Crystal record: MgS2O6 (R3)

This crystal was derived from CaS2O6 (R3) by replacing Ca by Mg.

Method
r2SCAN+D3(BJ): meta-GGA DFT (our DFT code), gave the structure
HSE06+D3(BJ): hybrid DFT (our DFT code), relaxed for itself
rVV10: plane-wave DFT (our DFT code), relaxed for itself

Computing times, on virtual CPUs of a shared AMD EPYC server
Method | k-points | One run
r2SCAN+D3(BJ) (our DFT code) | 6×6×6 | 36 s on 1 CPU
r2SCAN+D3(BJ) (VASP) | 6×6×6 | not given
rVV10 (our DFT code) | 6×6×6 | 25 s on 1 CPU
r2SCAN (GPAW) | 6×6×6 | not given
SCAN+rVV10 (VASP) | 6×6×6 | not given
HSE06+D3(BJ) (our DFT code) | 3×3×3 | 36 s on 1 CPU
DD-r2SCANH+SOC (our DFT code) | 3×3×3 | 2.7 min on 2 CPUs
One run is the wall time to compute the 9-atom cell from scratch, at fixed geometry with those k-points, plus any analysis of its bands, orbitals and charges, which differs between methods. One run of DD-r2SCANH+SOC (our DFT code) leaves out the run for its permittivity. Semilocal runs correct the energies, forces and stresses of HSE06+D3(BJ) (our DFT code) for a coarse k-mesh, and a single run's time leaves them out.

The formation energy's elemental references include the S8 molecule. HSE06+D3(BJ) (our DFT code): In tests on layered crystals, this functional made a layer's own lattice about 1% too small, and put the layers about 3% too close. The HSE06+D3(BJ) k-mesh is coarse, which can put its gap about 0.05 eV off.

Properties
Property | Method and value
Band gap (eV) | r2SCAN+D3(BJ) gives 5.79, HSE06+D3(BJ) gives 6.92, rVV10 gives 4.68
Formation energy (eV/atom) | r2SCAN+D3(BJ) gives −1.714, HSE06+D3(BJ) gives −1.662, rVV10 gives −1.619
Volume per atom (Å³) | r2SCAN+D3(BJ) gives 13.67, HSE06+D3(BJ) gives 13.76, rVV10 gives 14.07
Bulk modulus (GPa) | HSE06+D3(BJ) gives 19, rVV10 gives 19

In r2SCAN+D3(BJ) the gap is indirect; the valence edge is mainly O p. The hybrid DD-r2SCANH+SOC in our DFT code disagrees on the band gap, giving 9.47 eV.

Stability
At 0 K, r2SCAN+D3(BJ) finds no imaginary vibration at the zone centre.

Structure
The crystal is trigonal (R3). Its primitive cell in POSCAR format:
MgS2O6
1.0
2.5406 1.4668 5.5008
-2.5406 1.4668 5.5008
0 -2.9336 5.5008
O S Mg
6 2 1
Direct
0.2739 0.658 0.8192
0.658 0.8192 0.2739
0.8192 0.2739 0.658
0.8208 0.4399 0.9864
0.4399 0.9864 0.8208
0.9864 0.8208 0.4399
0.7296 0.7296 0.7296
0.6032 0.6032 0.6032
0.0003 0.0003 0.0003